Relaxed structures: RbKCd2As2

In RbKCd2As2, a fraction x of the Rb atoms was replaced by Cs. Every composition used one cell of 12 atoms with 2 of these sites, and the atoms and the lattice relaxed.

RbKCd2As2 (C2/m), relaxed in PBEsol (our DFT code):
{"group": "C2/m", "cell": {"a": 7.797, "b": 4.527, "c": 10.33, "beta": 90.04}, "sites": [["As", "4i", 0.1674, 0.5, 0.2574], ["Cd", "4i", 0.167, 0.5, 0.7395], ["K", "2c", 0, 0, 0.5], ["Rb", "2a", 0, 0, 0]]}

RbKCd2As2 (C2/m), relaxed in GAM (VASP):
{"group": "C2/m", "cell": {"a": 8.118, "b": 4.712, "c": 10.801, "beta": 90.04}, "sites": [["As", "4i", 0.1678, 0.5, 0.2565], ["Cd", "4i", 0.1666, 0.5, 0.7395], ["K", "2c", 0, 0, 0.5], ["Rb", "2a", 0, 0, 0]]}

RbKCd2As2 (C2/m), relaxed in r2SCAN (VASP):
{"group": "C2/m", "cell": {"a": 7.874, "b": 4.557, "c": 10.378, "beta": 90.02}, "sites": [["As", "4i", 0.1668, 0.5, 0.2585], ["Cd", "4i", 0.1669, 0.5, 0.7389], ["K", "2c", 0, 0, 0.5], ["Rb", "2a", 0, 0, 0]]}

RbKCd2As2 (C2/m), relaxed in HSE06 (our DFT code):
{"group": "C2/m", "cell": {"a": 7.881, "b": 4.554, "c": 10.549, "beta": 90.01}, "sites": [["As", "4i", 0.1668, 0.5, 0.258], ["Cd", "4i", 0.1669, 0.5, 0.7398], ["K", "2c", 0, 0, 0.5], ["Rb", "2a", 0, 0, 0]]}

RbKCd2As2 (C2/m), relaxed in HSE12 (our DFT code):
{"group": "C2/m", "cell": {"a": 7.868, "b": 4.545, "c": 10.534, "beta": 90.0}, "sites": [["As", "4i", 0.1668, 0.5, 0.2579], ["Cd", "4i", 0.1669, 0.5, 0.7399], ["K", "2c", 0, 0, 0.5], ["Rb", "2a", 0, 0, 0]]}

RbKCd2As2 (C2/m), relaxed in optB88-vdW (SIESTA):
{"group": "C2/m", "cell": {"a": 7.957, "b": 4.611, "c": 10.03, "beta": 90.06}, "sites": [["As", "4i", 0.1667, 0.5, 0.2579], ["Cd", "4i", 0.1673, 0.5, 0.7352], ["K", "2c", 0, 0, 0.5], ["Rb", "2a", 0, 0, 0]]}

CsRbK2Cd4As4 (C2/m), relaxed in GAM (VASP):
{"group": "C2/m", "cell": {"a": 23.519, "b": 4.723, "c": 8.143, "beta": 110.1}, "sites": [["As", "4i", 0.1289, 0, 0.4634], ["As", "4i", 0.1321, 0.5, 0.9649], ["Cd", "4i", 0.1333, 0, 0.801], ["Cd", "4i", 0.1334, 0.5, 0.302], ["Cs", "2a", 0, 0, 0], ["K", "4i", 0.25, 0.5, 0.7517], ["Rb", "2d", 0, 0.5, 0.5]]}

CsRbK2Cd4As4 (C2/m), relaxed in HSE06 (our DFT code):
{"group": "C2/m", "cell": {"a": 22.926, "b": 4.554, "c": 7.896, "beta": 110.09}, "sites": [["As", "4i", 0.1299, 0, 0.4646], ["As", "4i", 0.1325, 0.5, 0.9658], ["Cd", "4i", 0.133, 0.5, 0.3005], ["Cd", "4i", 0.1331, 0, 0.8001], ["Cs", "2a", 0, 0, 0], ["K", "4i", 0.25, 0, 0.2486], ["Rb", "2d", 0, 0.5, 0.5]]}

CsRbK2Cd4As4 (C2/m), relaxed in HSE12 (our DFT code):
{"group": "C2/m", "cell": {"a": 22.892, "b": 4.545, "c": 7.882, "beta": 110.09}, "sites": [["As", "4i", 0.1299, 0, 0.4646], ["As", "4i", 0.1325, 0.5, 0.9658], ["Cd", "4i", 0.1329, 0.5, 0.3005], ["Cd", "4i", 0.133, 0, 0.8001], ["Cs", "2a", 0, 0, 0], ["K", "4i", 0.25, 0, 0.2486], ["Rb", "2d", 0, 0.5, 0.5]]}

CsRbK2Cd4As4 (C2/m), relaxed in optB88-vdW (SIESTA):
{"group": "C2/m", "cell": {"a": 21.957, "b": 4.615, "c": 7.971, "beta": 111.23}, "sites": [["As", "4i", 0.13, 0, 0.4639], ["As", "4i", 0.1322, 0.5, 0.9641], ["Cd", "4i", 0.1358, 0.5, 0.3032], ["Cd", "4i", 0.1359, 0, 0.8023], ["Cs", "2a", 0, 0, 0], ["K", "4i", 0.2499, 0, 0.2493], ["Rb", "2d", 0, 0.5, 0.5]]}

CsKCd2As2 (C2/m), relaxed in PBEsol (our DFT code):
{"group": "C2/m", "cell": {"a": 7.812, "b": 4.534, "c": 10.701, "beta": 90.08}, "sites": [["As", "4i", 0.1672, 0.5, 0.2651], ["Cd", "4i", 0.1672, 0.5, 0.7293], ["Cs", "2a", 0, 0, 0], ["K", "2c", 0, 0, 0.5]]}

CsKCd2As2 (C2/m), relaxed in HSE06 (our DFT code):
{"group": "C2/m", "cell": {"a": 7.902, "b": 4.56, "c": 10.947, "beta": 90.0}, "sites": [["As", "4i", 0.1666, 0.5, 0.7337], ["Cd", "4i", 0.1668, 0.5, 0.2706], ["Cs", "2a", 0, 0, 0], ["K", "2c", 0, 0, 0.5]]}
